Relaxed structures: Ga2SeS

Sheets with different numbers of (0001) layers were taken from layered Ga2SeS, stacked as in the bulk. Each sheet stands free in vacuum, and its atoms and in-plane lattice relaxed.

A sheet of Ga2SeS (P63mc), 1 layer, relaxed in PBE+D3(BJ) (GPAW):
4
Lattice="3.6915 0 0 -1.8458 3.197 0 0 0 17.737" pbc="T T F"
Se 0 2.131 6.492
Ga 1.846 1.066 7.722
Ga 1.846 1.066 10.178
S 0 2.131 11.241

A sheet of Ga2SeS (P63mc), 2 layers, relaxed in PBE+D3(BJ) (GPAW):
8
Lattice="3.6918 0 0 -1.8459 3.1972 0 0 0 25.6016" pbc="T T F"
Se 0 2.131 6.487
Ga 1.846 1.066 7.716
Ga 1.846 1.066 10.171
S 0 2.131 11.231
Se 1.846 1.066 14.367
Ga 0 2.131 15.593
Ga 0 2.131 18.049
S 1.846 1.066 19.111

A sheet of Ga2SeS (P63mc), 3 layers, relaxed in PBE+D3(BJ) (GPAW):
12
Lattice="3.6922 0 0 -1.8461 3.1975 0 0 0 33.4663" pbc="T T F"
Se 0 2.132 6.498
Ga 1.846 1.066 7.727
Ga 1.846 1.066 10.182
S 0 2.132 11.241
Se 1.846 1.066 14.363
Ga 0 2.132 15.588
Ga 0 2.132 18.041
S 1.846 1.066 19.099
Se 0 2.132 22.221
Ga 1.846 1.066 23.447
Ga 1.846 1.066 25.902
S 0 2.132 26.965

A sheet of Ga2SeS (P63mc), 4 layers, relaxed in PBE+D3(BJ) (GPAW):
16
Lattice="3.6922 0 0 -1.8461 3.1975 0 0 0 41.331" pbc="T T F"
Se 0 2.132 6.501
Ga 1.846 1.066 7.73
Ga 1.846 1.066 10.185
S 0 2.132 11.244
Se 1.846 1.066 14.37
Ga 0 2.132 15.595
Ga 0 2.132 18.048
S 1.846 1.066 19.106
Se 0 2.132 22.222
Ga 1.846 1.066 23.447
Ga 1.846 1.066 25.9
S 0 2.132 26.958
Se 1.846 1.066 30.082
Ga 0 2.132 31.309
Ga 0 2.132 33.764
S 1.846 1.066 34.826
